Relaxed structures: Gd2O2S

In Gd2O2S, a fraction x of the S atoms was replaced by Se. Every composition used one cell of 10 atoms with 2 of these sites, and the atoms and the lattice relaxed.

Gd2O2S (started in P-3m1), spin-polarized, relaxed in mBEEF (VASP):
{"group": "C2/m", "cell": {"a": 6.672, "b": 3.852, "c": 6.672, "beta": 90.02}, "sites": [["Gd", "4i", 0.1664, 0.5, 0.2822], ["O", "4i", 0.1668, 0.5, 0.6285], ["S", "2a", 0, 0, 0]]}

Gd4O4SeS (C2/m), spin-polarized, relaxed in r2SCAN (our DFT code):
{"group": "C2/m", "cell": {"a": 15.122, "b": 3.873, "c": 6.709, "beta": 116.33}, "sites": [["Gd", "4i", 0.1426, 0, 0.4778], ["Gd", "4i", 0.1432, 0.5, 0.9746], ["O", "4i", 0.1866, 0, 0.8532], ["O", "4i", 0.1866, 0.5, 0.3533], ["S", "2d", 0, 0.5, 0.5], ["Se", "2a", 0, 0, 0]]}

Gd4O4SeS (C2/m), spin-polarized, relaxed in mBEEF (VASP):
{"group": "C2/m", "cell": {"a": 15.115, "b": 3.873, "c": 6.71, "beta": 116.34}, "sites": [["Gd", "4i", 0.1429, 0, 0.4781], ["Gd", "4i", 0.1436, 0.5, 0.9751], ["O", "4i", 0.1867, 0, 0.8534], ["O", "4i", 0.1868, 0.5, 0.3535], ["S", "2d", 0, 0.5, 0.5], ["Se", "2a", 0, 0, 0]]}

Gd4O4SeS (C2/m), spin-polarized, relaxed in HSE06 (our DFT code):
{"group": "C2/m", "cell": {"a": 15.128, "b": 3.872, "c": 6.707, "beta": 116.31}, "sites": [["Gd", "4i", 0.1428, 0, 0.478], ["Gd", "4i", 0.1435, 0.5, 0.9749], ["O", "4i", 0.1866, 0, 0.8532], ["O", "4i", 0.1866, 0.5, 0.3533], ["S", "2d", 0, 0.5, 0.5], ["Se", "2a", 0, 0, 0]]}

Gd2O2Se (P-3m1), spin-polarized, relaxed in r2SCAN (our DFT code):
{"group": "P-3m1", "cell": {"a": 3.891, "c": 6.878}, "sites": [["Gd", "2d", "1/3", "2/3", 0.7102], ["O", "2d", "1/3", "2/3", 0.375], ["Se", "1a", 0, 0, 0]]}

Gd2O2Se (P-3m1), spin-polarized, relaxed in HSE06 (our DFT code):
{"group": "P-3m1", "cell": {"a": 3.89, "c": 6.884}, "sites": [["Gd", "2d", "1/3", "2/3", 0.7097], ["O", "2d", "1/3", "2/3", 0.375], ["Se", "1a", 0, 0, 0]]}
